Relaxed structures: Na2NiCl4

Biaxial strain was applied to Na2NiCl4 in the (001) plane. Positive strain is tensile. Indices refer to the conventional cell of the ordered crystal (I41/amd). The atoms and the rest of the lattice relaxed, so that the only stress is the imposed one.

Na2NiCl4 (I41/amd), +1.5% biaxial strain in the (001) plane, spin-polarized, relaxed in PBEsol:
{"group": "I4_1/amd", "origin": 2, "cell": {"a": 7.887, "c": 10.247}, "sites": [["Cl", "16h", 0, 0.001, 0.2701], ["Na", "8c", 0, 0, 0], ["Ni", "4b", 0, 0.25, 0.375]]}

Na2NiCl4 (I41/amd), +3% biaxial strain in the (001) plane, spin-polarized, relaxed in PBEsol:
{"group": "I4_1/amd", "origin": 2, "cell": {"a": 8.004, "c": 10.051}, "sites": [["Cl", "16h", 0, 0.0004, 0.726], ["Na", "8c", 0, 0, 0], ["Ni", "4b", 0, 0.25, 0.375]]}

Na2NiCl4 (I41/amd), +4.5% biaxial strain in the (001) plane, spin-polarized, relaxed in PBEsol:
{"group": "I4_1/amd", "origin": 2, "cell": {"a": 8.12, "c": 9.875}, "sites": [["Cl", "16h", 0, 0.0009, 0.7226], ["Na", "8c", 0, 0, 0], ["Ni", "4b", 0, 0.25, 0.375]]}

Na2NiCl4 (I41/amd), +4.5% biaxial strain in the (001) plane, other dimensions held, spin-polarized, relaxed in PBEsol:
{"group": "I4_1/amd", "origin": 2, "cell": {"a": 8.12, "c": 10.461}, "sites": [["Cl", "16h", 0, 0.0073, 0.269], ["Na", "8c", 0, 0, 0], ["Ni", "4b", 0, 0.25, 0.375]]}
